Relaxed structures: WMoSe4

One point defect at a time was put into WMoSe4: Se-on-Mo antisite; H interstitial. The perfect cell has 36 atoms. Its lattice was held, and the atoms relaxed.

A neutral Se-on-Mo antisite in WMoSe4 (P-3m1), 36-atom cell, spin-polarized, relaxed in r2SCAN+D3(BJ) (VASP):
36
Lattice="0 5.7179 0 -4.9519 -2.859 0 0 0 26.0961" pbc="T T T"
Se -3.319 -1.897 1.583
Se -1.668 0.962 1.583
Se -0.017 3.821 1.583
W -1.668 -0.944 3.248
W -3.318 1.916 3.248
W -0.017 1.915 3.249
Se -3.318 -1.897 4.916
Se -1.668 0.963 4.911
Se -0.017 3.821 4.911
Se -0.09 1.957 8.043
Se -1.533 -0.802 8.08
Se -3.374 1.728 8.08
Mo -1.619 1.041 9.791
Se -2.728 3.48 9.789
Mo -0.061 3.739 9.791
Se -1.535 -0.802 11.5
Se -3.375 1.729 11.5
Se -0.094 1.959 11.542
Se -3.317 -1.898 14.645
Se -1.666 0.962 14.649
Se -0.016 3.82 14.649
Mo -1.667 -0.945 16.306
Mo -3.317 1.915 16.306
Mo -0.016 1.914 16.304
Se -3.318 -1.897 17.964
Se -1.666 0.961 17.963
Se -0.016 3.82 17.963
Se -1.665 -0.945 21.152
Se -3.316 1.914 21.152
Se -0.015 1.914 21.152
W -3.316 -1.898 22.817
W -1.665 0.961 22.817
W -0.015 3.82 22.817
Se -1.665 -0.945 24.482
Se -3.316 1.914 24.482
Se -0.015 1.914 24.482

A neutral H interstitial in WMoSe4 (P-3m1), 36-atom cell, relaxed in r2SCAN+D3(BJ) (VASP):
{"group": "P31m", "cell": {"a": 5.718, "c": 26.096}, "sites": [["H", "1a", 0, 0, 0.1255], ["Mo", "3c", 0, 0.3333, 0.6246], ["Mo", "3c", 0, 0.6668, 0.3752], ["Se", "3c", 0, 0.3333, 0.9385], ["Se", "3c", 0, 0.3334, 0.3116], ["Se", "3c", 0, 0.3334, 0.8108], ["Se", "3c", 0, 0.3334, 0.4388], ["Se", "3c", 0, 0.6626, 0.1907], ["Se", "3c", 0, 0.6627, 0.0603], ["Se", "3c", 0, 0.6666, 0.561], ["Se", "3c", 0, 0.6666, 0.6881], ["W", "3c", 0, 0.3354, 0.1255], ["W", "3c", 0, 0.6667, 0.8746]]}

A neutral H interstitial in WMoSe4 (P-3m1), 36-atom cell, relaxed in PBE+D3(BJ) (GPAW):
{"group": "P31m", "cell": {"a": 5.675, "c": 25.482}, "sites": [["H", "1a", 0, 0, 0.1255], ["Mo", "3c", 0, 0.3333, 0.6246], ["Mo", "3c", 0, 0.6668, 0.3752], ["Se", "3c", 0, 0.3333, 0.9409], ["Se", "3c", 0, 0.3334, 0.3095], ["Se", "3c", 0, 0.3334, 0.8084], ["Se", "3c", 0, 0.3335, 0.441], ["Se", "3c", 0, 0.6638, 0.193], ["Se", "3c", 0, 0.6638, 0.0579], ["Se", "3c", 0, 0.6666, 0.5589], ["Se", "3c", 0, 0.6666, 0.6903], ["W", "3c", 0, 0.3369, 0.1254], ["W", "3c", 0, 0.6667, 0.8747]]}
